Computed properties of Ga2TaNbO8 (P2)

This crystal was modelled from InNbO4 (P2/c) by replacing In by Bi, then replacing 50% of the Nb by Ta in an ordered pattern, then replacing Bi by Ga.

Method
Structure relaxed by r2SCAN in our DFT code. Relaxed separately: the hybrid HSE06 (our DFT code) and PBEsol (our DFT code).

Computing times, on virtual CPUs of a shared AMD EPYC server
Method | k-points | One run
r2SCAN (our DFT code) | 5×4×4 | 49 s on 1 CPU
PBEsol (our DFT code) | 5×4×4 | 31 s on 1 CPU
r2SCAN+D3(BJ) (our DFT code) | 5×4×4 | 82 s on 2 CPUs
mBEEF (VASP) | 5×4×4 | not given
HSE06 (our DFT code) | 4×3×3 | 80 s on 1 CPU
HSEsol+SOC (our DFT code) | 4×3×3 | 2.5 min on 4 CPUs
PBEsol+DMFT (w2dynamics) | 8×8×6 | not given
One run is the wall time to compute the 12-atom cell from scratch, at fixed geometry with those k-points, plus any analysis of its bands, orbitals and charges, which differs between methods. Semilocal runs correct the energies, forces and stresses of HSE06 (our DFT code) and HSEsol+SOC (our DFT code) for a coarse k-mesh, and a single run's time leaves them out. DMFT's k-points and times are for primitive cells, which can have fewer atoms, and one run covers its bands and all the iterations of its loop.

The HSE06 k-mesh is coarse, which can put its gap about 0.05 eV off.

Structure
data_Ga2TaNbO8
_symmetry_space_group_name_H-M 'P2'
_symmetry_Int_Tables_number 3
_cell_length_a 4.603
_cell_length_b 5.575
_cell_length_c 4.959
_cell_angle_alpha 90
_cell_angle_beta 90.7
_cell_angle_gamma 90
loop_
_atom_site_label
_atom_site_fract_x
_atom_site_fract_y
_atom_site_fract_z
O1 0.2279 0.885 0.6714
O2 0.2298 0.1126 0.1715
O3 0.2724 0.613 0.1695
O4 0.2711 0.3851 0.6703
Ta1 0.5 0.3201 0
Nb1 0.5 0.6845 0.5
Ga1 0 0.8383 0
Ga2 0 0.1657 0.5

Ta has 6 O at 1.91 to 2.12 Å; Nb has 6 O at 1.89 to 2.15 Å; Ga has 6 O at 1.93 to 2.06 Å.

Properties
Property | Method and value
Band gap (eV) | r2SCAN gives 3.75, HSE06 gives 4.90, PBEsol gives 3.24
Formation energy (eV/atom) | r2SCAN gives −2.627, HSE06 gives −2.473, PBEsol gives −2.448
Volume per atom (Å³) | r2SCAN gives 10.60, HSE06 gives 10.57, PBEsol gives 10.60
Mean static permittivity | r2SCAN gives 23.0, PBEsol gives 24.4
Bulk modulus (GPa) | HSE06 gives 221, PBEsol gives 208
Harmonic-mean electron mass (m_e) | HSE06 gives 1.011

In r2SCAN the gap is indirect; the valence edge is mainly O p. Dynamical mean-field theory (PBEsol+DMFT in w2dynamics; U = 3.1 eV and J = 0.48 eV on Nb d; a static U of 8 eV on O p) describes the paramagnet at 600 K. Such results depend on U and J, and a gap is typically 0.6 eV off. The paramagnet is an insulator, whose states are 1% Nb d just below the gap and 69% just above. It has a gap of about 4.6 eV and no large unscreened d moment.

Stability
At 0 K, r2SCAN finds no imaginary vibration at the zone centre.